Relaxed structures: KLaTi2O6

The amount of Cl in KLaTi2O6 was varied, by putting it in place of one O atom (site 3 of 3) in cells of 20 and 10 atoms. In each cell the atoms and the lattice relaxed.

Cl substituting for O (site 3 of 3) in KLaTi2O6 (P4/mmm), 8.33% Cl, spin-polarized, relaxed in PBEsol (GPAW):
{"group": "I4/mmm", "cell": {"a": 5.533, "c": 16.317}, "sites": [["Cl", "2b", 0, 0, 0.5], ["K", "4d", 0, 0.5, 0.25], ["La", "4c", 0, 0.5, 0], ["O", "2a", 0, 0, 0], ["O", "4e", 0, 0, 0.2445], ["O", "16m", 0.2479, 0.2479, 0.3842], ["Ti", "4e", 0, 0, 0.123], ["Ti", "4e", 0, 0, 0.3551]]}
